Relaxed structures: Ge3Si3N8

In Ge3Si3N8, one N atom in 16 (next to 3 Si) was replaced by C, O or S. All runs used one cell of 28 atoms, in which the atoms and the lattice relaxed.

C substituting for N (next to 3 Si) in Ge3Si3N8 (P-6), 1 in 16, spin-polarized, relaxed in r2SCAN (VASP):
{"group": "P-6", "cell": {"a": 7.887, "c": 5.975}, "sites": [["C", "1a", 0, 0, 0], ["Ge", "6l", 0.5057, 0.0666, 0.2511], ["N", "1b", 0, 0, 0.5], ["N", "2i", "2/3", "1/3", 0.2491], ["N", "3j", 0.0234, 0.3803, 0], ["N", "3k", 0.0122, 0.3632, 0.5], ["N", "6l", 0.0331, 0.7071, 0.2526], ["Si", "3j", 0.1038, 0.839, 0], ["Si", "3k", 0.0981, 0.8438, 0.5]]}

O substituting for N (next to 3 Si) in Ge3Si3N8 (P-6), 1 in 16, spin-polarized, relaxed in r2SCAN (VASP):
{"group": "P-6", "cell": {"a": 7.886, "c": 5.989}, "sites": [["Ge", "6l", 0.5055, 0.0671, 0.2506], ["N", "1b", 0, 0, 0.5], ["N", "2i", "2/3", "1/3", 0.2503], ["N", "3j", 0.0132, 0.363, 0], ["N", "3k", 0.0185, 0.3696, 0.5], ["N", "6l", 0.0293, 0.7112, 0.2491], ["O", "1a", 0, 0, 0], ["Si", "3j", 0.1016, 0.8392, 0], ["Si", "3k", 0.0992, 0.8463, 0.5]]}

S substituting for N (next to 3 Si) in Ge3Si3N8 (P-6), 1 in 16, relaxed in r2SCAN (VASP):
{"group": "P-6", "cell": {"a": 8.058, "c": 5.993}, "sites": [["Ge", "6l", 0.1725, 0.4038, 0.2553], ["N", "1f", "2/3", "1/3", 0.5], ["N", "2h", "1/3", "2/3", 0.2484], ["N", "3j", 0.0279, 0.3116, 0], ["N", "3k", 0.0142, 0.3318, 0.5], ["N", "6l", 0.3269, 0.2895, 0.2558], ["S", "1e", "2/3", "1/3", 0], ["Si", "3j", 0.3634, 0.2112, 0], ["Si", "3k", 0.4143, 0.2331, 0.5]]}
